Relaxed structures: NbAsSe5

Sheets with different numbers of layers were taken from layered NbAsSe5, stacked as in the bulk. Each sheet stands free in vacuum, and its atoms and in-plane lattice relaxed.

NbAsSe5 (P21/m), relaxed in rVV10:
{"group": "P2_1/m", "cell": {"a": 9.389, "b": 3.662, "c": 10.519, "beta": 113.03}, "sites": [["As", "2e", 0.3266, 0.75, 0.905], ["Nb", "2e", 0.0934, 0.75, 0.3593], ["Se", "2e", 0.1098, 0.75, 0.628], ["Se", "2e", 0.1199, 0.25, 0.9153], ["Se", "2e", 0.2133, 0.25, 0.238], ["Se", "2e", 0.3225, 0.25, 0.4875], ["Se", "2e", 0.4984, 0.75, 0.1648]]}

A sheet of NbAsSe5 (P21/m), 1 layer, relaxed in r2SCAN+D3(BJ):
14
Lattice="3.5839 0 0 0 10.7625 0 0 0 20.8384" pbc="T T F"
Se 2.688 8.461 6.621
Se 2.688 6.338 7.591
Se 0.896 0.078 8.069
Nb 0.896 8.134 8.557
Se 2.688 3.198 9.06
As 2.688 0.842 9.806
Se 2.688 8.896 10.328
Se 0.896 6.251 10.51
As 0.896 3.543 11.032
Se 0.896 1.187 11.778
Nb 2.688 7.013 12.281
Se 2.688 4.306 12.769
Se 0.896 8.809 13.248
Se 0.896 6.685 14.218

A sheet of NbAsSe5 (P21/m), 1 layer, relaxed in rVV10:
14
Lattice="3.6415 0 0 0 10.9038 0 0 0 20.8384" pbc="T T F"
Se 2.731 8.524 6.554
Se 2.731 6.347 7.573
Se 0.91 0.036 7.972
Nb 0.91 8.195 8.51
Se 2.731 3.295 9.027
As 2.731 0.855 9.765
Se 2.731 9.003 10.296
Se 0.91 6.343 10.542
As 0.91 3.587 11.073
Se 0.91 1.147 11.812
Nb 2.731 7.151 12.329
Se 2.731 4.406 12.866
Se 0.91 8.999 13.265
Se 0.91 6.822 14.284

A sheet of NbAsSe5 (P21/m), 2 layers, relaxed in r2SCAN+D3(BJ):
28
Lattice="3.5833 0 0 0 10.7576 0 0 0 29.0835" pbc="T T F"
Se 2.687 8.511 6.603
Se 2.687 6.401 7.59
Se 0.896 0.154 8.048
Nb 0.896 8.205 8.549
Se 2.687 3.29 9.06
As 2.687 0.921 9.78
Se 2.687 8.976 10.31
Se 0.896 6.34 10.526
As 0.896 3.635 11.025
Se 0.896 1.257 11.753
Nb 2.687 7.117 12.298
Se 2.687 4.418 12.775
Se 0.896 8.931 13.17
Se 0.896 6.863 14.268
Se 2.687 1.902 14.815
Se 2.687 10.591 15.914
Se 0.896 4.346 16.308
Nb 0.896 1.647 16.786
Se 2.687 7.507 17.33
As 2.687 5.13 18.058
Se 2.687 2.425 18.558
Se 0.896 10.546 18.774
As 0.896 7.844 19.304
Se 0.896 5.474 20.024
Nb 2.687 0.56 20.534
Se 2.687 8.61 21.036
Se 0.896 2.363 21.493
Se 0.896 0.253 22.481

A sheet of NbAsSe5 (P21/m), 2 layers, relaxed in rVV10:
28
Lattice="3.6521 0 0 0 10.9644 0 0 0 29.0835" pbc="T T F"
Se 2.739 8.553 6.563
Se 2.739 6.388 7.598
Se 0.913 0.023 7.95
Nb 0.913 8.245 8.522
Se 2.739 3.315 9
As 2.739 0.866 9.723
Se 2.739 9.067 10.295
Se 0.913 6.408 10.572
As 0.913 3.628 11.028
Se 0.913 1.174 11.767
Nb 2.739 7.226 12.362
Se 2.739 4.475 12.836
Se 0.913 9.087 13.195
Se 0.913 6.963 14.354
Se 2.739 1.97 14.73
Se 2.739 10.81 15.889
Se 0.913 4.458 16.248
Nb 0.913 1.708 16.722
Se 2.739 7.76 17.317
As 2.739 5.305 18.055
Se 2.739 2.525 18.511
Se 0.913 10.831 18.789
As 0.913 8.068 19.36
Se 0.913 5.618 20.083
Nb 2.739 0.688 20.561
Se 2.739 8.911 21.133
Se 0.913 2.545 21.486
Se 0.913 0.38 22.52
